Trigonal Pd2Au7 from first principles

The starting structure is a calculated one from the Alexandria database (agm005532528).

Method
We optimised the atoms and lattice with plane-wave r2SCAN in VASP, keeping the symmetry. We then ran the hybrid HSE06 (VASP) on the result. For comparison we relaxed it with PBEsol (GPAW) and the machine-learned potential PET-OMAD-S.

Computing times, on virtual CPUs of a shared Intel Xeon server
Method | k-points | One run
r2SCAN (VASP) | 7×7×5 | not given
r2SCAN (GPAW) | 7×7×5 | 2.5 min on 8 CPUs
PBEsol (GPAW) | 7×7×5 | 2.4 min on 2 CPUs
revTPSS (VASP) | 7×7×5 | not given
rMS-RPBEl (VASP) | 7×7×5 | not given
HSE06 (VASP) | 8×8×6 | not given
PET-OMAD-S | n/a | under 1 s on 1 CPU
One run is the wall time to compute the 9-atom cell from scratch, at fixed geometry with those k-points, plus any analysis of its bands, orbitals and charges, which differs between methods. HSE06 (VASP) takes its exact exchange from every second k-point along each axis.

HSE06 tends to make a metal's bands too wide and its moments too large, so a GGA is often nearer to measurement. The density of states is a broadened average over interpolated bands, and can be 20% or more from the value at the Fermi level itself.

Properties
Property | Method and value
Formation energy (eV/atom) | r2SCAN gives −0.062, PBEsol gives −0.044, PET-OMAD-S gives −0.056
Volume per atom (Å³) | r2SCAN gives 16.96, PBEsol gives 16.66, PET-OMAD-S gives 16.35
Bulk modulus (GPa) | PET-OMAD-S gives 171
Density of states within 0.4 eV of E_F (states/eV per atom) | r2SCAN gives 0.36, HSE06 gives 0.26, PBEsol gives 0.40

It has no band gap in r2SCAN, and the states at the Fermi level are mainly Pd d and Au d. It has none in HSE06 either.

Stability
At 0 K, PET-OMAD-S finds no imaginary vibration in a supercell of 72 atoms.

Structure
The crystal is trigonal (P-31m). Its primitive cell in extended XYZ format, in Å:
9
Lattice="5.0113 0 0 -2.5057 4.34 0 0 0 7.017" pbc="T T T"
Pd 0 2.893 0
Pd 2.506 1.447 0
Au 0 0 0
Au 1.682 0 2.31
Au 3.329 0 4.707
Au -0.841 1.457 2.31
Au -1.665 2.883 4.707
Au 1.665 2.883 2.31
Au 0.841 1.457 4.707